Relaxed structures: Hf4TiC5

In Hf4TiC5, every C atom was replaced by B or Si. Each began in the structure of Hf4TiC5, and the atoms and the lattice relaxed within its symmetry.

Hf4TiB5 (Immm), relaxed in PBEsol (GPAW):
{"group": "Immm", "cell": {"a": 3.367, "b": 4.749, "c": 16.709}, "sites": [["B", "2b", 0, 0.5, 0.5], ["B", "4j", 0, 0.5, 0.0935], ["B", "4j", 0, 0.5, 0.2999], ["Hf", "4i", 0, 0, 0.0991], ["Hf", "4i", 0, 0, 0.3022], ["Ti", "2c", 0, 0, 0.5]]}

Hf4TiSi5 (Immm), relaxed in PBEsol (GPAW):
{"group": "Immm", "cell": {"a": 3.763, "b": 5.271, "c": 18.345}, "sites": [["Hf", "4i", 0, 0, 0.1003], ["Hf", "4i", 0, 0, 0.303], ["Si", "2b", 0, 0.5, 0.5], ["Si", "4j", 0, 0.5, 0.0941], ["Si", "4j", 0, 0.5, 0.2987], ["Ti", "2c", 0, 0, 0.5]]}

Hf4TiB5 (Immm), held on the lattice of Hf4TiC5, relaxed in r2SCAN (VASP):
{"group": "Immm", "cell": {"a": 3.241, "b": 4.585, "c": 16.189}, "sites": [["B", "2b", 0, 0.5, 0.5], ["B", "4j", 0, 0.5, 0.0929], ["B", "4j", 0, 0.5, 0.2996], ["Hf", "4i", 0, 0, 0.0992], ["Hf", "4i", 0, 0, 0.3025], ["Ti", "2c", 0, 0, 0.5]]}

Hf4TiB5 (Immm), held on the lattice of Hf4TiC5, relaxed in PBEsol (GPAW):
{"group": "Immm", "cell": {"a": 3.228, "b": 4.566, "c": 16.118}, "sites": [["B", "2b", 0, 0.5, 0.5], ["B", "4j", 0, 0.5, 0.0925], ["B", "4j", 0, 0.5, 0.2994], ["Hf", "4i", 0, 0, 0.0992], ["Hf", "4i", 0, 0, 0.3028], ["Ti", "2c", 0, 0, 0.5]]}
